Computed properties of InGa5Al2As8 (R3m)

The starting structure is that of GaAs (F-43m), with 1/4 of the Ga replaced by Al and 1/8 of the Ga replaced by In in one ordered arrangement.

Method
Structure relaxed by r2SCAN in a DFT program. Also run on that structure: the hybrid HSE06. Relaxed separately: PBEsol.

Computing times, on virtual CPUs of a shared AMD EPYC server
Method | k-points | One run
r2SCAN | 8×8×8 | 2.5 min on 4 CPUs
PBEsol | 8×8×8 | 2.8 min on 2 CPUs
HSE06 | 4×4×4 | 1.7 min on 6 CPUs
One run is the wall time to compute the 16-atom cell from scratch, at fixed geometry with those k-points, plus any analysis of its bands, orbitals and charges, which differs between methods.

The hardness isn't simulated, but is estimated as 0.151 times the shear modulus, by Teter's empirical rule. In tests on known covalent crystals, that was typically within 20% of the measured hardness, and at times 50% off. It leaves out the hardening of real samples by alloying, dopants and other defects.

Properties
Property | r2SCAN | HSE06 | PBEsol
Band gap (eV) | 0.62 | 1.02 | 0.13
Formation energy (eV/atom) | −0.478 | n/a | −0.317
Volume per atom (Å³) | 23.48 | n/a | 23.38
Bulk modulus (GPa) | n/a | n/a | 68
Vickers hardness estimate (GPa) | n/a | n/a | 5.9

In r2SCAN the gap is direct; the valence edge is mainly As p; the conduction edge is mainly Ga s and As s.

Stability
At 0 K, r2SCAN finds no imaginary vibration at the zone centre.

Structure
The crystal is trigonal (R3m). Its primitive cell in extended XYZ format, in Å:
16
Lattice="2.0234 3.5047 0 -2.0234 3.5047 0 0 -2.3365 26.4881" pbc="T T T"
Al 0 0 9.826
Al 0 2.336 23.275
Ga 0 0 0.057
Ga 0 2.336 3.311
Ga 0 4.673 6.571
Ga 0 2.336 13.095
Ga 0 0 20.019
As 0 0 2.51
As 0 2.336 5.766
As 0 4.673 9.032
As 0 0 12.287
As 0 2.336 15.533
As 0 4.673 19.211
As 0 0 22.481
As 0 2.336 25.735
In 0 4.673 16.576